Sn3Ge6SeS5Te3 (P31m)

Sn3Ge6SeS5Te3 was derived from SnGe2Se2Te (P3m1; itself made from GeSe by substitution) by replacing 83.3% of the Se by S in an ordered pattern.

How was it computed?
The geometry is from PBE (VASP, 500 eV cutoff) under symmetry constraints. Single-point runs followed with the hybrid HSE06 (VASP). Values from the machine-learned potential PET-OMAD-S follow a separate relaxation.

Computing times, on virtual CPUs of a shared server
Method | k-points | One run
PBE (VASP) | 3×3×2 | not given
GLLB-SC (GPAW) | 3×3×2 | 2.3 min on 2 CPUs
HSE06 (VASP) | 2×2×1 | not given
PET-OMAD-S | n/a | under 1 s on 1 CPU
One run is the wall time to compute the 18-atom cell from scratch, at fixed geometry with those k-points, plus any analysis of its bands, orbitals and charges, which differs between methods.

Spin-orbit coupling is left out of the properties listed below, though the crystal holds Te. The formation energy's elemental references include the S8 molecule.

What does the calculation predict?
Band gap (eV): PBE gives 0.44, HSE06 gives 0.70
Formation energy (eV/atom): PBE gives −0.209, PET-OMAD-S gives −0.250
Volume per atom (Å³): PBE gives 25.40, PET-OMAD-S gives 23.41
Bulk modulus (GPa): PET-OMAD-S gives 41

In PBE the gap is nearly direct in this ordered cell.

What is known of its stability?
At 0 K, PET-OMAD-S finds no imaginary vibration in a supercell of 72 atoms.

Where are the atoms?
data_Sn3Ge6SeS5Te3
_symmetry_space_group_name_H-M 'P31m'
_symmetry_Int_Tables_number 157
_cell_length_a 7.044
_cell_length_b 7.044
_cell_length_c 10.637
_cell_angle_alpha 90
_cell_angle_beta 90
_cell_angle_gamma 120
loop_
_atom_site_label
_atom_site_fract_x
_atom_site_fract_y
_atom_site_fract_z
Ge1 0 0.347 0.0224
Ge2 0 0.6694 0.3246
S1 0 0.665 0.8377
S2 0.3333 0.6667 0.1345
Se1 0 0 0.1424
Sn1 0.3333 0.6667 0.7059
Sn2 0 0 0.7071
Te1 0 0.3323 0.4719